Relaxed structures: TaWS2Te2

Biaxial strain was applied to TaWS2Te2 in the (0001) plane. Positive strain is tensile. Indices refer to the conventional cell of the ordered crystal (P3m1). The atoms and the rest of the lattice relaxed, so that the only stress is the imposed one.

TaWS2Te2 (P3m1), relaxed in r2SCAN+D3(BJ) (VASP):
{"group": "P3m1", "cell": {"a": 3.382, "c": 26.646}, "sites": [["S", "1b", "1/3", "2/3", 0.4433], ["S", "1c", "2/3", "1/3", 0.1989], ["S", "1c", "2/3", "1/3", 0.5566], ["S", "1c", "2/3", "1/3", 0.6688], ["Ta", "1b", "1/3", "2/3", 0.1438], ["Ta", "1c", "2/3", "1/3", 0.8662], ["Te", "1b", "1/3", "2/3", 0.3181], ["Te", "1b", "1/3", "2/3", 0.7922], ["Te", "1b", "1/3", "2/3", 0.9403], ["Te", "1c", "2/3", "1/3", 0.07], ["W", "1b", "1/3", "2/3", 0.6127], ["W", "1c", "2/3", "1/3", 0.389]]}

TaWS2Te2 (P3m1), relaxed in rev-vdW-DF2 (VASP):
{"group": "P3m1", "cell": {"a": 3.372, "c": 26.633}, "sites": [["S", "1b", "1/3", "2/3", 0.4438], ["S", "1c", "2/3", "1/3", 0.1999], ["S", "1c", "2/3", "1/3", 0.5558], ["S", "1c", "2/3", "1/3", 0.6694], ["Ta", "1b", "1/3", "2/3", 0.1438], ["Ta", "1c", "2/3", "1/3", 0.8667], ["Te", "1b", "1/3", "2/3", 0.3167], ["Te", "1b", "1/3", "2/3", 0.7911], ["Te", "1b", "1/3", "2/3", 0.9426], ["Te", "1c", "2/3", "1/3", 0.0687], ["W", "1b", "1/3", "2/3", 0.6126], ["W", "1c", "2/3", "1/3", 0.3887]]}

TaWS2Te2 (P3m1), -1.2% biaxial strain in the (0001) plane, relaxed in r2SCAN+D3(BJ) (VASP):
{"group": "P3m1", "cell": {"a": 3.341, "c": 26.772}, "sites": [["S", "1b", "1/3", "2/3", 0.4435], ["S", "1c", "2/3", "1/3", 0.1995], ["S", "1c", "2/3", "1/3", 0.5562], ["S", "1c", "2/3", "1/3", 0.6687], ["Ta", "1b", "1/3", "2/3", 0.144], ["Ta", "1c", "2/3", "1/3", 0.8664], ["Te", "1b", "1/3", "2/3", 0.3177], ["Te", "1b", "1/3", "2/3", 0.7914], ["Te", "1b", "1/3", "2/3", 0.9415], ["Te", "1c", "2/3", "1/3", 0.0698], ["W", "1b", "1/3", "2/3", 0.6124], ["W", "1c", "2/3", "1/3", 0.3888]]}

TaWS2Te2 (P3m1), -1.2% biaxial strain in the (0001) plane, relaxed in rev-vdW-DF2 (VASP):
{"group": "P3m1", "cell": {"a": 3.331, "c": 26.774}, "sites": [["S", "1b", "1/3", "2/3", 0.4441], ["S", "1c", "2/3", "1/3", 0.2007], ["S", "1c", "2/3", "1/3", 0.5554], ["S", "1c", "2/3", "1/3", 0.6693], ["Ta", "1b", "1/3", "2/3", 0.1441], ["Ta", "1c", "2/3", "1/3", 0.8668], ["Te", "1b", "1/3", "2/3", 0.3164], ["Te", "1b", "1/3", "2/3", 0.7905], ["Te", "1b", "1/3", "2/3", 0.9434], ["Te", "1c", "2/3", "1/3", 0.0683], ["W", "1b", "1/3", "2/3", 0.6124], ["W", "1c", "2/3", "1/3", 0.3887]]}

TaWS2Te2 (P3m1), -2.4% biaxial strain in the (0001) plane, relaxed in r2SCAN+D3(BJ) (VASP):
{"group": "P3m1", "cell": {"a": 3.301, "c": 26.919}, "sites": [["S", "1b", "1/3", "2/3", 0.4439], ["S", "1c", "2/3", "1/3", 0.2004], ["S", "1c", "2/3", "1/3", 0.5558], ["S", "1c", "2/3", "1/3", 0.6686], ["Ta", "1b", "1/3", "2/3", 0.1445], ["Ta", "1c", "2/3", "1/3", 0.8663], ["Te", "1b", "1/3", "2/3", 0.3175], ["Te", "1b", "1/3", "2/3", 0.7906], ["Te", "1b", "1/3", "2/3", 0.9422], ["Te", "1c", "2/3", "1/3", 0.0693], ["W", "1b", "1/3", "2/3", 0.6122], ["W", "1c", "2/3", "1/3", 0.3889]]}

TaWS2Te2 (P3m1), -2.4% biaxial strain in the (0001) plane, relaxed in rev-vdW-DF2 (VASP):
{"group": "P3m1", "cell": {"a": 3.291, "c": 26.961}, "sites": [["S", "1b", "1/3", "2/3", 0.4446], ["S", "1c", "2/3", "1/3", 0.2019], ["S", "1c", "2/3", "1/3", 0.5551], ["S", "1c", "2/3", "1/3", 0.6692], ["Ta", "1b", "1/3", "2/3", 0.145], ["Ta", "1c", "2/3", "1/3", 0.8662], ["Te", "1b", "1/3", "2/3", 0.3166], ["Te", "1b", "1/3", "2/3", 0.7893], ["Te", "1b", "1/3", "2/3", 0.9434], ["Te", "1c", "2/3", "1/3", 0.0676], ["W", "1b", "1/3", "2/3", 0.6121], ["W", "1c", "2/3", "1/3", 0.389]]}

TaWS2Te2 (P3m1), -3.6% biaxial strain in the (0001) plane, relaxed in r2SCAN+D3(BJ) (VASP):
{"group": "P3m1", "cell": {"a": 3.26, "c": 27.149}, "sites": [["S", "1b", "1/3", "2/3", 0.4446], ["S", "1c", "2/3", "1/3", 0.2022], ["S", "1c", "2/3", "1/3", 0.5555], ["S", "1c", "2/3", "1/3", 0.6683], ["Ta", "1b", "1/3", "2/3", 0.1459], ["Ta", "1c", "2/3", "1/3", 0.8653], ["Te", "1b", "1/3", "2/3", 0.3181], ["Te", "1b", "1/3", "2/3", 0.7891], ["Te", "1b", "1/3", "2/3", 0.9416], ["Te", "1c", "2/3", "1/3", 0.068], ["W", "1b", "1/3", "2/3", 0.6119], ["W", "1c", "2/3", "1/3", 0.3895]]}

TaWS2Te2 (P3m1), -3.6% biaxial strain in the (0001) plane, relaxed in rev-vdW-DF2 (VASP):
{"group": "P3m1", "cell": {"a": 3.25, "c": 27.231}, "sites": [["S", "1b", "1/3", "2/3", 0.4455], ["S", "1c", "2/3", "1/3", 0.2037], ["S", "1c", "2/3", "1/3", 0.5549], ["S", "1c", "2/3", "1/3", 0.6688], ["Ta", "1b", "1/3", "2/3", 0.1465], ["Ta", "1c", "2/3", "1/3", 0.8649], ["Te", "1b", "1/3", "2/3", 0.3175], ["Te", "1b", "1/3", "2/3", 0.7876], ["Te", "1b", "1/3", "2/3", 0.942], ["Te", "1c", "2/3", "1/3", 0.0669], ["W", "1b", "1/3", "2/3", 0.6119], ["W", "1c", "2/3", "1/3", 0.3897]]}

TaWS2Te2 (P3m1), -3.6% biaxial strain in the (0001) plane, other dimensions held, relaxed in r2SCAN+D3(BJ) (VASP):
{"group": "P3m1", "cell": {"a": 3.26, "c": 26.648}, "sites": [["S", "1b", "1/3", "2/3", 0.4458], ["S", "1c", "2/3", "1/3", 0.2026], ["S", "1c", "2/3", "1/3", 0.5547], ["S", "1c", "2/3", "1/3", 0.6694], ["Ta", "1b", "1/3", "2/3", 0.1453], ["Ta", "1c", "2/3", "1/3", 0.8654], ["Te", "1b", "1/3", "2/3", 0.3171], ["Te", "1b", "1/3", "2/3", 0.7881], ["Te", "1b", "1/3", "2/3", 0.9429], ["Te", "1c", "2/3", "1/3", 0.0669], ["W", "1b", "1/3", "2/3", 0.612], ["W", "1c", "2/3", "1/3", 0.3898]]}

TaWS2Te2 (P3m1), -3.6% biaxial strain in the (0001) plane, other dimensions held, relaxed in rev-vdW-DF2 (VASP):
{"group": "P3m1", "cell": {"a": 3.25, "c": 26.633}, "sites": [["S", "1b", "1/3", "2/3", 0.4468], ["S", "1c", "2/3", "1/3", 0.2044], ["S", "1c", "2/3", "1/3", 0.5539], ["S", "1c", "2/3", "1/3", 0.6701], ["Ta", "1b", "1/3", "2/3", 0.146], ["Ta", "1c", "2/3", "1/3", 0.865], ["Te", "1b", "1/3", "2/3", 0.3163], ["Te", "1b", "1/3", "2/3", 0.7864], ["Te", "1b", "1/3", "2/3", 0.9435], ["Te", "1c", "2/3", "1/3", 0.0655], ["W", "1b", "1/3", "2/3", 0.612], ["W", "1c", "2/3", "1/3", 0.39]]}
